Relaxed structures: Au5In4Bi

In Au5In4Bi, every In atom was replaced by Cu, Ag or Sn. Each began in the structure of Au5In4Bi, and the atoms and the lattice relaxed within its symmetry.

Au5In4Bi (P3m1), unstable to distortion according to a learned potential, relaxed in PBEsol (VASP):
{"group": "P3m1", "cell": {"a": 4.493, "c": 13.059}, "sites": [["Au", "1a", 0, 0, 0.0123], ["Au", "1a", 0, 0, 0.4645], ["Au", "1b", "1/3", "2/3", 0.0943], ["Au", "1c", "2/3", "1/3", 0.3795], ["Au", "1c", "2/3", "1/3", 0.9306], ["Bi", "1b", "1/3", "2/3", 0.5734], ["In", "1b", "1/3", "2/3", 0.3107], ["In", "1b", "1/3", "2/3", 0.8581], ["In", "1c", "2/3", "1/3", 0.1612], ["In", "1c", "2/3", "1/3", 0.7154]]}

Au5In4Bi (P3m1), unstable to distortion according to a learned potential, relaxed in BEEF-vdW (VASP):
{"group": "P3m1", "cell": {"a": 4.649, "c": 13.557}, "sites": [["Au", "1a", 0, 0, 0.0114], ["Au", "1a", 0, 0, 0.4686], ["Au", "1b", "1/3", "2/3", 0.0956], ["Au", "1c", "2/3", "1/3", 0.3794], ["Au", "1c", "2/3", "1/3", 0.9277], ["Bi", "1b", "1/3", "2/3", 0.5744], ["In", "1b", "1/3", "2/3", 0.3128], ["In", "1b", "1/3", "2/3", 0.8586], ["In", "1c", "2/3", "1/3", 0.1592], ["In", "1c", "2/3", "1/3", 0.7122]]}

Au5In4Bi (P3m1), unstable to distortion according to a learned potential, relaxed in HSE06 (our DFT code):
{"group": "P3m1", "cell": {"a": 4.557, "c": 13.051}, "sites": [["Au", "1a", 0, 0, 0.013], ["Au", "1a", 0, 0, 0.4631], ["Au", "1b", "1/3", "2/3", 0.0947], ["Au", "1c", "2/3", "1/3", 0.3783], ["Au", "1c", "2/3", "1/3", 0.9304], ["Bi", "1b", "1/3", "2/3", 0.5752], ["In", "1b", "1/3", "2/3", 0.3117], ["In", "1b", "1/3", "2/3", 0.8602], ["In", "1c", "2/3", "1/3", 0.1593], ["In", "1c", "2/3", "1/3", 0.7142]]}

Au5Cu4Bi (P3m1), relaxed in PBEsol (VASP):
{"group": "P3m1", "cell": {"a": 4.256, "c": 10.774}, "sites": [["Au", "1a", 0, 0, 0.0078], ["Au", "1a", 0, 0, 0.4741], ["Au", "1b", "1/3", "2/3", 0.1759], ["Au", "1c", "2/3", "1/3", 0.3214], ["Au", "1c", "2/3", "1/3", 0.8382], ["Bi", "1b", "1/3", "2/3", 0.682], ["Cu", "1b", "1/3", "2/3", 0.4144], ["Cu", "1b", "1/3", "2/3", 0.9365], ["Cu", "1c", "2/3", "1/3", 0.0817], ["Cu", "1c", "2/3", "1/3", 0.568]]}

Au5Cu4Bi (P3m1), relaxed in BEEF-vdW (VASP):
{"group": "P3m1", "cell": {"a": 4.39, "c": 11.11}, "sites": [["Au", "1a", 0, 0, 0.0052], ["Au", "1a", 0, 0, 0.4792], ["Au", "1b", "1/3", "2/3", 0.1766], ["Au", "1c", "2/3", "1/3", 0.322], ["Au", "1c", "2/3", "1/3", 0.8363], ["Bi", "1b", "1/3", "2/3", 0.6806], ["Cu", "1b", "1/3", "2/3", 0.4149], ["Cu", "1b", "1/3", "2/3", 0.938], ["Cu", "1c", "2/3", "1/3", 0.0795], ["Cu", "1c", "2/3", "1/3", 0.5678]]}

Au5Cu4Bi (P3m1), relaxed in HSE06 (our DFT code):
{"group": "P3m1", "cell": {"a": 4.322, "c": 10.869}, "sites": [["Au", "1a", 0, 0, 0.0063], ["Au", "1a", 0, 0, 0.4754], ["Au", "1b", "1/3", "2/3", 0.1759], ["Au", "1c", "2/3", "1/3", 0.3232], ["Au", "1c", "2/3", "1/3", 0.835], ["Bi", "1b", "1/3", "2/3", 0.6818], ["Cu", "1b", "1/3", "2/3", 0.4163], ["Cu", "1b", "1/3", "2/3", 0.936], ["Cu", "1c", "2/3", "1/3", 0.0798], ["Cu", "1c", "2/3", "1/3", 0.5703]]}

Au5Ag4Bi (P3m1), unstable to distortion according to a learned potential, relaxed in PBEsol (VASP):
{"group": "P3m1", "cell": {"a": 4.493, "c": 11.646}, "sites": [["Ag", "1b", "1/3", "2/3", 0.3137], ["Ag", "1b", "1/3", "2/3", 0.8364], ["Ag", "1c", "2/3", "1/3", 0.1717], ["Ag", "1c", "2/3", "1/3", 0.7028], ["Au", "1a", 0, 0, 0.0077], ["Au", "1a", 0, 0, 0.4702], ["Au", "1b", "1/3", "2/3", 0.079], ["Au", "1c", "2/3", "1/3", 0.4018], ["Au", "1c", "2/3", "1/3", 0.9333], ["Bi", "1b", "1/3", "2/3", 0.5833]]}

Au5Ag4Bi (P3m1), unstable to distortion according to a learned potential, relaxed in BEEF-vdW (VASP):
{"group": "P3m1", "cell": {"a": 4.654, "c": 12.059}, "sites": [["Ag", "1b", "1/3", "2/3", 0.3127], ["Ag", "1b", "1/3", "2/3", 0.8351], ["Ag", "1c", "2/3", "1/3", 0.1726], ["Ag", "1c", "2/3", "1/3", 0.7035], ["Au", "1a", 0, 0, 0.0095], ["Au", "1a", 0, 0, 0.4717], ["Au", "1b", "1/3", "2/3", 0.0778], ["Au", "1c", "2/3", "1/3", 0.4026], ["Au", "1c", "2/3", "1/3", 0.9343], ["Bi", "1b", "1/3", "2/3", 0.5802]]}

Au5Ag4Bi (P3m1), unstable to distortion according to a learned potential, relaxed in HSE06 (our DFT code):
{"group": "P3m1", "cell": {"a": 4.579, "c": 11.756}, "sites": [["Ag", "1b", "1/3", "2/3", 0.3134], ["Ag", "1b", "1/3", "2/3", 0.8332], ["Ag", "1c", "2/3", "1/3", 0.1745], ["Ag", "1c", "2/3", "1/3", 0.7013], ["Au", "1a", 0, 0, 0.0091], ["Au", "1a", 0, 0, 0.4728], ["Au", "1b", "1/3", "2/3", 0.0753], ["Au", "1c", "2/3", "1/3", 0.4076], ["Au", "1c", "2/3", "1/3", 0.935], ["Bi", "1b", "1/3", "2/3", 0.5778]]}

Au5Sn4Bi (P3m1), unstable to distortion according to a learned potential, relaxed in PBEsol (VASP):
{"group": "P3m1", "cell": {"a": 4.59, "c": 12.933}, "sites": [["Au", "1a", 0, 0, 0.0136], ["Au", "1a", 0, 0, 0.4578], ["Au", "1b", "1/3", "2/3", 0.1004], ["Au", "1c", "2/3", "1/3", 0.3776], ["Au", "1c", "2/3", "1/3", 0.9228], ["Bi", "1b", "1/3", "2/3", 0.5835], ["Sn", "1b", "1/3", "2/3", 0.3235], ["Sn", "1b", "1/3", "2/3", 0.8643], ["Sn", "1c", "2/3", "1/3", 0.1518], ["Sn", "1c", "2/3", "1/3", 0.7046]]}

Au5Sn4Bi (P3m1), unstable to distortion according to a learned potential, relaxed in BEEF-vdW (VASP):
{"group": "P3m1", "cell": {"a": 4.771, "c": 13.272}, "sites": [["Au", "1a", 0, 0, 0.0121], ["Au", "1a", 0, 0, 0.454], ["Au", "1b", "1/3", "2/3", 0.1029], ["Au", "1c", "2/3", "1/3", 0.3764], ["Au", "1c", "2/3", "1/3", 0.9188], ["Bi", "1b", "1/3", "2/3", 0.5898], ["Sn", "1b", "1/3", "2/3", 0.3278], ["Sn", "1b", "1/3", "2/3", 0.8701], ["Sn", "1c", "2/3", "1/3", 0.1476], ["Sn", "1c", "2/3", "1/3", 0.7005]]}

Au5Sn4Bi (P3m1), unstable to distortion according to a learned potential, relaxed in HSE06 (our DFT code):
{"group": "P3m1", "cell": {"a": 4.663, "c": 12.975}, "sites": [["Au", "1a", 0, 0, 0.0137], ["Au", "1a", 0, 0, 0.4483], ["Au", "1b", "1/3", "2/3", 0.1041], ["Au", "1c", "2/3", "1/3", 0.3756], ["Au", "1c", "2/3", "1/3", 0.9196], ["Bi", "1b", "1/3", "2/3", 0.5895], ["Sn", "1b", "1/3", "2/3", 0.3279], ["Sn", "1b", "1/3", "2/3", 0.8707], ["Sn", "1c", "2/3", "1/3", 0.1487], ["Sn", "1c", "2/3", "1/3", 0.7019]]}

Au5Ag4Bi (P3m1), held on the lattice of Au5In4Bi, relaxed in r2SCAN (our DFT code):
{"group": "P3m1", "cell": {"a": 4.524, "c": 13.235}, "sites": [["Ag", "1b", "1/3", "2/3", 0.2979], ["Ag", "1b", "1/3", "2/3", 0.8452], ["Ag", "1c", "2/3", "1/3", 0.1686], ["Ag", "1c", "2/3", "1/3", 0.728], ["Au", "1a", 0, 0, 0.0128], ["Au", "1a", 0, 0, 0.4695], ["Au", "1b", "1/3", "2/3", 0.0799], ["Au", "1c", "2/3", "1/3", 0.3808], ["Au", "1c", "2/3", "1/3", 0.9393], ["Bi", "1b", "1/3", "2/3", 0.5779]]}

Au5Ag4Bi (P3m1), held on the lattice of Au5In4Bi, relaxed in PBEsol (VASP):
{"group": "P3m1", "cell": {"a": 4.493, "c": 13.059}, "sites": [["Ag", "1b", "1/3", "2/3", 0.2992], ["Ag", "1b", "1/3", "2/3", 0.849], ["Ag", "1c", "2/3", "1/3", 0.1679], ["Ag", "1c", "2/3", "1/3", 0.7297], ["Au", "1a", 0, 0, 0.0137], ["Au", "1a", 0, 0, 0.4636], ["Au", "1b", "1/3", "2/3", 0.0802], ["Au", "1c", "2/3", "1/3", 0.3812], ["Au", "1c", "2/3", "1/3", 0.942], ["Bi", "1b", "1/3", "2/3", 0.5736]]}

Au5Ag4Bi (P3m1), held on the lattice of Au5In4Bi, relaxed in BEEF-vdW (VASP):
{"group": "P3m1", "cell": {"a": 4.649, "c": 13.557}, "sites": [["Ag", "1b", "1/3", "2/3", 0.2971], ["Ag", "1b", "1/3", "2/3", 0.8458], ["Ag", "1c", "2/3", "1/3", 0.1684], ["Ag", "1c", "2/3", "1/3", 0.727], ["Au", "1a", 0, 0, 0.0123], ["Au", "1a", 0, 0, 0.4725], ["Au", "1b", "1/3", "2/3", 0.0779], ["Au", "1c", "2/3", "1/3", 0.3813], ["Au", "1c", "2/3", "1/3", 0.9407], ["Bi", "1b", "1/3", "2/3", 0.5771]]}

Au5Ag4Bi (P3m1), held on the lattice of Au5In4Bi, relaxed in HSE06 (our DFT code):
{"group": "P3m1", "cell": {"a": 4.557, "c": 13.053}, "sites": [["Ag", "1b", "1/3", "2/3", 0.303], ["Ag", "1b", "1/3", "2/3", 0.8453], ["Ag", "1c", "2/3", "1/3", 0.1703], ["Ag", "1c", "2/3", "1/3", 0.726], ["Au", "1a", 0, 0, 0.0169], ["Au", "1a", 0, 0, 0.4673], ["Au", "1b", "1/3", "2/3", 0.077], ["Au", "1c", "2/3", "1/3", 0.3882], ["Au", "1c", "2/3", "1/3", 0.9427], ["Bi", "1b", "1/3", "2/3", 0.5633]]}
